Relaxed structures: CuGaSTe

Sheets with different numbers of (001) layers were taken from layered CuGaSTe, stacked as in the bulk. Indices refer to the conventional cell of the ordered crystal (Pm). Each sheet stands free in vacuum, and its atoms and in-plane lattice relaxed.

CuGaSTe (Pm), relaxed in PBE+D3(BJ) (VASP):
{"group": "Pm", "cell": {"a": 6.483, "b": 3.532, "c": 8.387, "beta": 99.67}, "sites": [["Cu", "1b", 0.475, 0.5, 0.3316], ["Cu", "1b", 0.5883, 0.5, 0.7872], ["Ga", "1a", 0.0108, 0, 0.1153], ["Ga", "1a", 0.0531, 0, 0.8281], ["S", "1a", 0.7245, 0, 0.6758], ["S", "1b", 0.23, 0.5, 0.7448], ["Te", "1a", 0.2299, 0, 0.4076], ["Te", "1b", 0.6883, 0.5, 0.1096]]}

A sheet of CuGaSTe (Pm), 1 layer, unstable to distortion according to a learned potential, relaxed in PBE+D3(BJ) (VASP):
8
Lattice="3.5012 0 0 0 6.3017 0 0 0 18.7946" pbc="T T F"
S 0 5.029 6.34
S 1.751 1.816 6.568
Cu 1.751 3.985 7.217
Ga 0 0.716 7.509
Ga 0 0.026 9.909
Te 1.751 4.177 9.855
Cu 1.751 2.373 11.564
Te 0 0.783 12.469

A sheet of CuGaSTe (Pm), 2 layers, relaxed in PBE+D3(BJ) (VASP):
16
Lattice="3.6415 0 0 0 6.4146 0 0 0 27.6333" pbc="T T F"
S 0 4.429 7.05
S 1.821 1.344 7.304
Ga 0 0.11 7.883
Cu 1.821 3.517 7.989
Ga 0 6.133 10.359
Te 1.821 4.185 10.606
Te 0 1.376 12.325
Cu 1.821 3.338 13.035
S 0 3.87 14.492
S 1.821 0.495 14.955
Cu 1.821 2.712 15.472
Ga 0 5.812 15.821
Te 1.821 3.015 18.009
Ga 0 4.986 18.135
Cu 1.821 1.088 19.588
Te 0 6.046 20.551
